Relaxed structures: MnAs

In MnAs, every As atom was replaced by P or Sb. Each began in the structure of MnAs, and the atoms and the lattice relaxed within its symmetry.

MnP (P63/mmc), spin-polarized, not the ground state, unstable to distortion according to a learned potential, relaxed in PBEsol (VASP):
{"group": "P6_3/mmc", "cell": {"a": 3.181, "c": 5.436}, "sites": [["Mn", "2a", 0, 0, 0], ["P", "2c", "1/3", "2/3", 0.25]]}

MnP (P63/mmc), held on the lattice of MnAs, spin-polarized, relaxed in PBEsol (VASP):
{"group": "P6_3/mmc", "cell": {"a": 3.574, "c": 5.351}, "sites": [["Mn", "2a", 0, 0, 0], ["P", "2c", "1/3", "2/3", 0.25]]}
